Crystal record: CdGeCO (R3m)

This crystal was built from PbGeCO (R3m; itself made from InP by substitution) by replacing Pb by Sn, then replacing Sn by Cd.

Method
Structure relaxed by PBEsol in the program VASP. Relaxed separately: the machine-learned potential SevenNet-0.

Computing times, on virtual CPUs of a shared server
Method | k-points | One run
PBEsol (VASP) | 13×13×13 | 3.1 min on 1 CPU
SevenNet-0 | n/a | under 1 s on 1 CPU
One run is the wall time to compute the 4-atom cell from scratch, at fixed geometry with those k-points, plus any analysis of its bands, orbitals and charges, which differs between methods.

A machine-learned potential finds that this structure, once disturbed, distorts and gains at least 269 meV per atom. The density of states is a broadened average over interpolated bands, and can be 20% or more from the value at the Fermi level itself. The formation energy's elemental references include diamond-cubic C. The Fermi velocity is from interpolated bands, which at times puts it 10 to 20% too low.

Structure
data_CdGeCO
_symmetry_space_group_name_H-M 'R3m'
_symmetry_Int_Tables_number 160
_cell_length_a 3.535
_cell_length_b 3.535
_cell_length_c 16.67
_cell_angle_alpha 90
_cell_angle_beta 90
_cell_angle_gamma 120
loop_
_atom_site_label
_atom_site_fract_x
_atom_site_fract_y
_atom_site_fract_z
C1 0 0 0.8829
O1 0 0 0.3639
Ge1 0 0 0.9959
Cd1 0 0 0.5073

Properties
Property | PBEsol | SevenNet-0
Formation energy (eV/atom) | 0.371 | 0.342
Volume per atom (Å³) | 15.03 | 15.87
Density of states at E_F (states/eV per atom) | 0.45 | n/a
Mean Fermi velocity (10⁵ m/s) | 3.2 | n/a

It has no band gap in PBEsol.

Stability
At 0 K, SevenNet-0 finds it unstable, with imaginary vibration at the zone centre (down to 85i cm⁻¹). In PBEsol it is unstable against its elements.